Computed properties of TaMoW6 (P4/mmm)

This crystal was built from TaNbW6 (P4/mmm) by replacing Nb by Mo.

How was it computed?
r2SCAN: meta-GGA DFT (our DFT code), gave the structure
PBEsol: plane-wave DFT (our DFT code), relaxed for itself

Computing times, on virtual CPUs of a shared AMD EPYC server
Method | k-points | One run
r2SCAN (our DFT code) | 9×9×6 | 49 s on 1 CPU
PBEsol (our DFT code) | 9×9×6 | 36 s on 1 CPU
mBEEF (VASP) | 9×9×6 | not given
LAK (VASP) | 9×9×6 | not given
HSE06 (our DFT code) | 7×7×5 | 40 s on 6 CPUs
One run is the wall time to compute the 8-atom cell from scratch, at fixed geometry with those k-points, plus any analysis of its bands, orbitals and charges, which differs between methods.

The resistivity is only the part that phonons cause in a perfect, ordered crystal, by the Boltzmann equation with harmonic phonons and no thermal expansion. In tests, half of 74 compounds measured 1.1 to 2 times r2SCAN's value, or 1.2 to 2.1 times PBEsol's, in part from their defects. A quarter measured more, carbides often several times as much, and a few about a third less than was computed. Spin-orbit coupling is left out, and can matter with Ta or W: in tests with Ta, W, Re, Ir and Pt, leaving it out put the resistivity 4 to 36% low. The mean over directions is the inverse of the mean conductivity, and is near a polycrystal's value.

Where are the atoms?
The crystal is tetragonal (P4/mmm). Its primitive cell in extended XYZ format, in Å:
8
Lattice="4.4984 0 0 0 4.4984 0 0 0 6.3568" pbc="T T T"
Mo 2.249 2.249 3.178
Ta 0 0 0
W 0 0 3.178
W 2.249 2.249 0
W 0 2.249 1.606
W 0 2.249 4.75
W 2.249 0 1.606
W 2.249 0 4.75

What does the calculation predict?
Property | Method and value
Formation energy (eV/atom) | r2SCAN gives −0.058, PBEsol gives −0.058
Volume per atom (Å³) | r2SCAN gives 16.08, PBEsol gives 15.84
Resistivity from phonons at 300 K (mean over directions), in μΩ cm | r2SCAN gives 5.65, PBEsol gives 5.36
Bulk modulus (GPa) | PBEsol gives 305

It has no band gap in r2SCAN, and the states at the Fermi level are mainly W d. It has none in HSE06 either.

What is known of its stability?
At 0 K, r2SCAN finds no imaginary vibration in a supercell of 144 atoms.